Ru4NiAl5 (C2/m)

This crystal was derived from Ru4NiSi5 (C2/m; itself made from RuSi by substitution) by replacing Si by Al.

How was it computed?
PBEsol: plane-wave DFT, gave the structure
HSE06: hybrid DFT, relaxed for itself
SevenNet-l3i5: machine-learned potential, relaxed for itself

Computing times, on virtual CPUs of a shared AMD EPYC server
Method | k-points | One run
PBEsol | 8×8×6 | 56 s on 1 CPU
r2SCAN | 8×8×6 | 47 s on 1 CPU
HSE06 | 8×8×6 | 44 s on 8 CPUs
SevenNet-l3i5 | n/a | under 1 s on 1 CPU
One run is the wall time to compute the 10-atom cell from scratch, at fixed geometry with those k-points, plus any analysis of its bands, orbitals and charges, which differs between methods.

The properties listed below are for a state with no moment on Ni. HSE06 tends to make a metal's bands too wide and its moments too large, so a GGA is often nearer to measurement. The density of states is a broadened average over interpolated bands, and can be 20% or more from the value at the Fermi level itself.

Where are the atoms?
The crystal is monoclinic (C2/m). Its primitive cell in JSON:
{"lattice_angstrom": [[6.274, -2.0902, -0.0013], [6.274, 2.0902, -0.0013], [-1.3953, 0.0, 4.9187]], "species": ["Al", "Al", "Al", "Al", "Al", "Ni", "Ru", "Ru", "Ru", "Ru"], "fractional": [[0.2989, 0.2989, 0.6987], [0.5, 0.5, 0.5], [0.7011, 0.7011, 0.3013], [0.8984, 0.8984, 0.1026], [0.1016, 0.1016, 0.8974], [0.5, 0.5, 0.0], [0.0968, 0.0968, 0.3879], [0.3021, 0.3021, 0.2004], [0.6979, 0.6979, 0.7996], [0.9032, 0.9032, 0.6121]]}

What does the calculation predict?
Property | PBEsol | HSE06 | SevenNet-l3i5
Formation energy (eV/atom) | −0.676 | −0.889 | −0.715
Volume per atom (Å³) | 12.90 | 12.85 | 13.27
Bulk modulus (GPa) | 210 | n/a | 211
Density of states at E_F (states/eV per atom) | 0.54 | 0.24 | n/a

It has no band gap in PBEsol, and the states at the Fermi level are mainly Ru d. It has none in HSE06 either.

What is known of its stability?
At 0 K, PBEsol finds no imaginary vibration at the zone centre.